AlB4N4P (Cm)

The starting structure is that of BN (R3m), with 1/5 of the N replaced by P and 1/5 of the B replaced by Al in one ordered arrangement.

How was it computed?
VASP relaxed the cell in rev-vdW-DF2, with PBE PAW potentials (B, N, Al, P), a 520 eV cutoff, Gaussian smearing of 0.02 eV. That geometry also served for the hybrid HSE06@PBE (GPAW) and r2SCAN (VASP).

Computing times, on virtual CPUs of a shared server
Method | k-points | One run
rev-vdW-DF2 (VASP) | 9×5×9 | not given
r2SCAN (VASP) | 9×5×9 | not given
HSE06@PBE (GPAW) | 5×3×5 | 12 min on 2 CPUs
One run is the wall time to compute the 10-atom cell from scratch, at fixed geometry with those k-points, plus any analysis of its bands, orbitals and charges, which differs between methods.

A machine-learned potential finds that this structure, once disturbed, distorts and gains at least 100 meV per atom. The formation energy's elemental references include orthorhombic P.

Where are the atoms?
The crystal is monoclinic (Cm). Its primitive cell in JSON:
{"lattice_angstrom": [[0.0, 2.7255, 0.0], [-0.809, 0.0, 5.0096], [8.2021, -1.3627, 0.2614]], "species": ["B", "B", "B", "B", "N", "N", "N", "N", "Al", "P"], "fractional": [[0.0038, 0.0207, 0.0076], [0.4121, 0.6831, 0.8242], [0.5944, 0.3681, 0.1888], [0.7943, 0.1774, 0.5885], [0.2719, 0.0683, 0.5437], [0.4738, 0.9075, 0.9476], [0.655, 0.5921, 0.31], [0.0638, 0.2514, 0.1275], [0.2125, 0.7294, 0.425], [0.8537, 0.5292, 0.7074]]}

What does the calculation predict?
Band gap (eV): rev-vdW-DF2 gives 0.53, HSE06@PBE gives 1.36, r2SCAN gives 0.70
Formation energy (eV/atom): rev-vdW-DF2 gives −0.738
Volume per atom (Å³): rev-vdW-DF2 gives 11.26
Harmonic-mean electron mass (m_e): rev-vdW-DF2 gives 0.488

In rev-vdW-DF2 the gap is indirect; the valence edge is mainly B p and P p. The tight-binding model GFN1-xTB has no result, as it relaxes the crystal to another structure.